Relaxed structures: Pt3Au2

In Pt3Au2, a fraction x of the Au atoms was replaced by Ag. Every composition used one cell of 15 atoms with 6 of these sites, and the atoms and the lattice relaxed.

Pt3Au2 (C2/m), relaxed in PBEsol (VASP):
{"group": "C2/m", "cell": {"a": 4.848, "b": 2.798, "c": 11.716, "beta": 98.09}, "sites": [["Au", "4i", 0.0993, 0.5, 0.7985], ["Pt", "2a", 0, 0, 0], ["Pt", "4i", 0.199, 0, 0.5973]]}

Pt3Ag2 (C2/m), relaxed in PBEsol (VASP):
{"group": "C2/m", "cell": {"a": 4.785, "b": 2.762, "c": 11.82, "beta": 97.89}, "sites": [["Ag", "4i", 0.0998, 0.5, 0.7992], ["Pt", "2a", 0, 0, 0], ["Pt", "4i", 0.1998, 0, 0.599]]}
